Relaxed structures: C10H15N3O8

In C10H15N3O8, every O atom was replaced by S, Se or Te. Each began in the structure of C10H15N3O8, and the atoms and the lattice relaxed within its symmetry.

C10H15N3O8 (P1), relaxed in vdW-DF2 (VASP):
36
Lattice="5.3478 0.0382 -0.075 1.2244 7.7219 0.0605 2.2447 2.4251 7.7769" pbc="T T T"
H 4.078 3.048 -0.01
C 1.648 6.572 0.262
H 1.457 7.63 0.257
H 3.36 0.475 0.639
C 1.546 4.381 0.661
N 6.319 5.658 0.85
H 1.171 3.479 1.112
O 3.767 0.618 1.526
H 5.52 5.846 1.484
H 1.885 1.213 2.26
O 4.107 5.9 2.539
C 3.982 8.34 2.616
H 3.554 4.467 2.944
C 3.486 6.923 3.007
O 3.129 3.572 3.229
O 5.261 2.761 3.26
C 4.044 2.606 3.408
C 3.396 1.275 3.816
O 2.495 6.871 3.797
H 6.38 8.019 4.008
H 6.229 4.013 4.332
H 2.593 1.475 4.531
H 6.948 5.525 4.486
O 5.554 8.136 4.536
N 6.52 4.732 5.011
H 4.679 5.75 5.193
H 7.269 4.339 5.614
C 5.34 5.185 5.847
C 4.608 3.951 6.435
O 5.314 2.898 6.618
H 6.682 6.721 6.576
O 3.388 4.103 6.751
H 5.556 8.927 6.798
C 5.879 6.104 6.989
N 4.875 8.396 7.353
C 4.847 7.02 7.583

C10H15N3S8 (P1), relaxed in vdW-DF2 (VASP):
36
Lattice="6.0596 0.1336 -0.7062 1.4918 8.7949 0.0308 1.6724 2.8891 9.0997" pbc="T T T"
H 4.005 3.433 -0.262
H 3.917 0.454 0.331
C 1.951 5.249 0.493
N 1.557 6.568 0.683
H 6.936 7.016 0.688
H 1.54 4.442 1.072
S 4.705 0.919 1.326
S 5.175 6.659 2.157
H 2.525 1.199 2.293
C 4.901 9.451 2.676
C 4.433 7.983 2.924
H 3.821 5.013 3.145
S 5.966 3.175 3.566
S 3.065 3.967 3.631
C 4.366 2.795 3.73
S 3.113 7.807 3.976
C 5.319 10.172 4.017
H 7.594 9.375 4.45
H 4.397 10.239 4.599
H 5.551 5.224 5.105
S 6.43 9.176 5.123
H 6.014 6.832 5.264
N 5.834 5.95 5.78
H 6.726 5.626 6.2
H 3.999 6.798 6.344
C 4.754 6.198 6.855
S 4.962 3.441 7.079
C 4.123 4.879 7.346
H 5.383 9.854 7.54
H 6.356 7.45 7.68
C 5.415 7.017 8.034
S 2.65 5.055 8.19
N 4.717 9.468 8.211
C 4.574 8.129 8.6
C 3.907 10.254 8.945
H 3.835 11.331 8.861
